VFe2Ni (R-3m)

The starting structure is that of VCo2Ni (R-3m), with Co replaced by Fe.

Method
VASP relaxed the atoms and the lattice in PBE, with PBE PAW potentials (V_pv, Fe_pv, Ni_pv), a 520 eV cutoff, Gaussian smearing of 0.1 eV and 7×7×7 k-points along the computed cell's own vectors. The spins are collinear and spin–orbit coupling is left out, so no moment has an orbital part. An atom's moment is the part within a sphere round it, so the atoms' moments needn't add up to the cell's. In a test, such moments on V to Ni lay typically 0.2 to 0.4 μB from measured ordered moments. In a test, a search of spin orders like the one below ended with antiparallel spins for three in four known antiferromagnets, and with parallel ones for seven in eight ferromagnets.

Computing times, on virtual CPUs of a shared server
Method | k-points | Work | Runs | Total CPU time
PBE (VASP) | 7×7×7 | 1 cell of 12 atoms, relaxed | 9 | 20 h
A total includes any relaxation, mostly from another method's geometry, and further runs for band edges, spin states, other properties or references, whose cells and meshes can differ.

The PBE formation energy is against the pure elements, each relaxed by the same method, and has no fitted corrections. In a test on known compounds, such values lay typically 0.05 eV per atom from measured enthalpies, and over 0.18 in one case of ten. It doesn't show whether the crystal is stable against other compounds.

Results
Net spin moment of the 12-atom cell: PBE gives 8.49 μB
Formation energy: PBE gives −0.101 eV/atom
Volume: PBE gives 11.46 Å³ per atom

In PBE the state given has antiparallel spins that don't cancel, and no gap or one of under 0.1 eV. Its spins started with sizes of 2.5 μB on V, 3 μB on Fe and 1.5 μB on Ni. The crystal was first relaxed from a start with parallel spins, and two other patterns of signs were then tried at that geometry. The first state is the one given. The nearest other had antiparallel spins that cancel, and lay 27 meV per atom of Fe or V above it. An order that wasn't tried may lie lower. The relaxation kept the symmetry of the atoms and their starting spins. Any distortions of under 0.02 Å were then averaged out.

Structure
The crystal is trigonal, R-3m (No. 166, hexagonal axes), with a = 5.030 Å, c = 18.828 Å. These and the sites are of the conventional cell, and the computed one has 12 atoms.

Element | Site | Position | Spin moment in PBE (μB)
V | 3a | 0, 0, 0 | −0.93
V | 6c | 0, 0, 0.2219 | −0.99
Fe | 18h | 0.1688, 0.3377, 0.1099 | 1.84
Ni | 9e | 0, 1/2, 0 | 0.26